Crystal record: Nb2W3Ta4 (P-3m1)

This crystal was built from Nb2W3Mo4 (P-3m1) by replacing Mo by Ta.

The geometry is from r2SCAN (500 eV cutoff) under symmetry constraints. Values from the hybrid HSE06, the machine-learned potential SevenNet-0 and the hybrid HSE12s follow a separate relaxation.

Computing times, on virtual CPUs of a shared Intel Xeon server
Method | k-points | One run
r2SCAN | 8×8×4 | 3.1 min on 1 CPU
r2SCAN+SOC | 8×8×4 | 3.9 min on 4 CPUs
HSE06 | 8×8×4 | 4.9 min on 16 CPUs
HSE12s | 8×8×4 | 94 s on 16 CPUs
SevenNet-0 | n/a | 1.1 s on 1 CPU
One run is the wall time to compute the 9-atom cell from scratch, at fixed geometry with those k-points, plus any analysis of its bands, orbitals and charges, which differs between methods.

HSE06 tends to make a metal's bands too wide and its moments too large, so a GGA is often nearer to measurement. HSE12s tends to make a metal's bands too wide and its moments too large, so a GGA is often nearer to measurement. HSE12s is a refit of the screened hybrid HSE06, with more exact exchange of half the range. The density of states is a broadened average over interpolated bands, and can be 20% or more from the value at the Fermi level itself.

Property | r2SCAN | HSE06 | SevenNet-0 | HSE12s
Formation energy (eV/atom) | −0.057 | −0.060 | −0.149 | n/a
Volume per atom (Å³) | 17.16 | 17.10 | 17.45 | 17.08
Bulk modulus (GPa) | n/a | n/a | 233 | n/a
Density of states at E_F (states/eV per atom) | 0.90 | 0.77 | n/a | 0.80
Highest phonon at Γ (cm⁻¹) | 221 | 224 | 170 | n/a

It has no band gap in r2SCAN, and the states at the Fermi level are mainly Ta d, Nb d and W d. It has none in HSE06 or HSE12s either.

At 0 K, r2SCAN finds no imaginary vibration at the zone centre.

data_Nb2W3Ta4
_symmetry_space_group_name_H-M 'P-3m1'
_symmetry_Int_Tables_number 164
_cell_length_a 4.603
_cell_length_b 4.603
_cell_length_c 8.415
_cell_angle_alpha 90
_cell_angle_beta 90
_cell_angle_gamma 120
loop_
_atom_site_label
_atom_site_fract_x
_atom_site_fract_y
_atom_site_fract_z
Nb1 0.3333 0.6667 0.2257
Ta1 0 0 0.332
Ta2 0.6667 0.3333 0.1117
W1 0 0 0
W2 0.6667 0.3333 0.4498